Relaxed structures: Pt2Si

A uniaxial stress strained Pt2Si along [001]. Positive strain is tensile. The atoms and the rest of the lattice relaxed, so that the only stress is the imposed one.

Pt2Si (I4/mmm), +0.5% uniaxial strain along [001], relaxed in PBE (VASP):
{"group": "I4/mmm", "cell": {"a": 3.962, "c": 6.048}, "sites": [["Pt", "4d", 0, 0.5, 0.25], ["Si", "2a", 0, 0, 0]]}

Pt2Si (I4/mmm), +1% uniaxial strain along [001], relaxed in PBE (VASP):
{"group": "I4/mmm", "cell": {"a": 3.957, "c": 6.078}, "sites": [["Pt", "4d", 0, 0.5, 0.25], ["Si", "2a", 0, 0, 0]]}

Pt2Si (I4/mmm), +1.5% uniaxial strain along [001], relaxed in PBE (VASP):
{"group": "I4/mmm", "cell": {"a": 3.951, "c": 6.108}, "sites": [["Pt", "4d", 0, 0.5, 0.25], ["Si", "2a", 0, 0, 0]]}

Pt2Si (I4/mmm), +1.5% uniaxial strain along [001], other dimensions held, relaxed in PBE (VASP):
{"group": "I4/mmm", "cell": {"a": 3.968, "c": 6.108}, "sites": [["Pt", "4d", 0, 0.5, 0.25], ["Si", "2a", 0, 0, 0]]}
